Rb2Cu2SeTe (P4mm)

Rb2Cu2SeTe was built from Na2Cu2SeTe (P4mm; itself made from NaCuTe by substitution) by replacing Na by Rb.

VASP relaxed the cell in r2SCAN, with PBE PAW potentials (Cu, Se, Rb_sv, Te), a 520 eV cutoff, Gaussian smearing of 0.1 eV. That geometry also served for the hybrid HSE06 (VASP). A copy was also relaxed with PBEsol (VASP) and the machine-learned potential PET-OMAD-S.

Computing times, on virtual CPUs of a shared Intel Xeon server
Method | k-points | One run
r2SCAN (VASP) | 9×9×5 | not given
r2SCAN (GPAW) | 9×9×5 | 4.6 min on 4 CPUs
PBEsol (VASP) | 9×9×5 | not given
HSE06 (VASP) | 5×5×3 | not given
PET-OMAD-S | n/a | under 1 s on 1 CPU
One run is the wall time to compute the 6-atom cell from scratch, at fixed geometry with those k-points, plus any analysis of its bands, orbitals and charges, which differs between methods.

A machine-learned potential finds that this structure, once disturbed, distorts and gains at least 55 meV per atom. Spin-orbit coupling is left out of the properties listed below, though the crystal holds Te.

Band gap (eV): r2SCAN gives 0.82, HSE06 gives 1.40, PBEsol gives 0.33
Formation energy (eV/atom): r2SCAN gives −0.638, PBEsol gives −0.510, PET-OMAD-S gives −0.510
Volume per atom (Å³): r2SCAN gives 27.16, PBEsol gives 26.16, PET-OMAD-S gives 26.13
Harmonic-mean electron mass (m_e): r2SCAN gives 0.164, PBEsol gives 0.096
Harmonic-mean hole mass (m_e): r2SCAN gives 0.71
Highest TO phonon at Γ (cm⁻¹): PBEsol gives 147, PET-OMAD-S gives 148

In r2SCAN the gap is nearly direct; the conduction edge is mainly Cu s, Te s and Rb s.

At 0 K, PBEsol finds it unstable, with imaginary vibration at the zone centre (down to 47i cm⁻¹).

The crystal is tetragonal (P4mm). Its primitive cell in fractional coordinates:
a, b, c = 4.537, 4.537, 7.917 Å; α, β, γ = 90°, 90°, 90°
Rb 0.5 0.5 0.1524
Rb 0 0 0.8266
Cu 0 0.5 0.5074
Cu 0.5 0 0.5074
Se 0.5 0.5 0.6769
Te 0 0 0.3294